Relaxed structures: Au5Ag6In3

In Au5Ag6In3, every In atom was replaced by Al, Sn or Sb. Each began in the structure of Au5Ag6In3, and the atoms and the lattice relaxed within its symmetry.

Au5Ag6Al3 (P3m1), held on the lattice of Au5Ag6In3, relaxed in PBEsol (VASP):
{"group": "P3m1", "cell": {"a": 2.99, "c": 32.525}, "sites": [["Ag", "1a", 0, 0, 0.1126], ["Ag", "1a", 0, 0, 0.537], ["Ag", "1a", 0, 0, 0.8187], ["Ag", "1c", "2/3", "1/3", 0.3218], ["Ag", "1c", "2/3", "1/3", 0.4611], ["Ag", "1c", "2/3", "1/3", 0.7448], ["Al", "1a", 0, 0, 0.252], ["Al", "1a", 0, 0, 0.3927], ["Al", "1c", "2/3", "1/3", 0.605], ["Au", "1a", 0, 0, 0.6692], ["Au", "1a", 0, 0, 0.9656], ["Au", "1c", "2/3", "1/3", 0.0393], ["Au", "1c", "2/3", "1/3", 0.188], ["Au", "1c", "2/3", "1/3", 0.892]]}
